Ir5Co3Al8 (Amm2)

The starting structure is that of IrAl (Pm-3m), with 3/8 of the Ir replaced by Co in one ordered arrangement.

LDA: plane-wave DFT (VASP), gave the structure
PET-OMat-S: machine-learned potential, relaxed for itself

Computing times, on virtual CPUs of a shared server
Method | k-points | One run
LDA (VASP) | 11×5×5 | 1.9 min on 6 CPUs
r2SCAN (VASP) | 11×5×5 | 6.6 min on 8 CPUs
PET-OMat-S | n/a | under 1 s on 1 CPU
One run is the wall time to compute the 16-atom cell from scratch, at fixed geometry with those k-points, plus any analysis of its bands, orbitals and charges, which differs between methods.

The density of states is a broadened average over interpolated bands, and can be 20% or more from the value at the Fermi level itself. The properties listed below are for a state with no moment on Co.

The crystal is orthorhombic, Amm2 (No. 38), with a = 2.928 Å, b = 5.841 Å, c = 23.231 Å. Its sites are Al 4d (0, 0.259, 0.2448), 4d (0, 0.248, 0.3761), 4d (0, 0.249, 0.0071), 4d (0, 0.261, 0.1220); Co 2b (1/2, 0, 0.0644), 2b (1/2, 0, 0.5635), 2b (1/2, 0, 0.6844); Ir 2b (1/2, 0, 0.3107), 2b (1/2, 0, 0.8111), 2b (1/2, 0, 0.9409), 2b (1/2, 0, 0.1837), 2b (1/2, 0, 0.4412).

Formation energy (eV/atom): LDA gives −0.860, PET-OMat-S gives −0.824
Bulk modulus (GPa): PET-OMat-S gives 206
Density of states within 0.4 eV of E_F (states/eV per atom): LDA gives 0.30

At 0 K, PET-OMat-S finds no imaginary vibration in a supercell of 32 atoms.